Computed properties of RuPdPt2Ge4 (Pm)

This crystal was modelled from RuPdNi2Ge4 (Pm; itself made from NiGe by substitution) by replacing Ni by Pt.

The geometry is from PBEsol (VASP, 500 eV cutoff) under symmetry constraints. Values from the machine-learned potential SevenNet-0 and SCAN (VASP) follow a separate relaxation.

Computing times, on virtual CPUs of a shared server
Method | k-points | One run
PBEsol (VASP) | 6×11×6 | 1.7 min on 4 CPUs
SCAN (VASP) | 6×11×6 | 2.4 min on 8 CPUs
SevenNet-0 | n/a | under 1 s on 1 CPU
One run is the wall time to compute the 8-atom cell from scratch, at fixed geometry with those k-points, plus any analysis of its bands, orbitals and charges, which differs between methods.

The density of states is a broadened average over interpolated bands, and can be 20% or more from the value at the Fermi level itself.

Property | PBEsol | SevenNet-0 | SCAN
Formation energy (eV/atom) | −0.478 | −0.470 | −0.571
Volume per atom (Å³) | 15.73 | 16.54 | 15.63
Bulk modulus (GPa) | n/a | 124 | n/a
Density of states at E_F (states/eV per atom) | 0.25 | n/a | 0.20

It has no band gap in PBEsol.

At 0 K, SevenNet-0 finds no imaginary vibration in a supercell of 64 atoms.

The crystal is monoclinic (Pm). Its primitive cell in POSCAR format:
RuPdPt2Ge4
1.0
5.5556 0 -0.0061
0 3.6465 0
-0.0243 0 6.2132
Pt Ge Ru Pd
2 4 1 1
Direct
0.5072 0 0.6993
0.9988 0.5 0.1945
0.694 0 0.0801
0.2981 0.5 0.9046
0.1767 0 0.425
0.8223 0.5 0.5886
0.0042 0 0.8028
0.4987 0.5 0.3053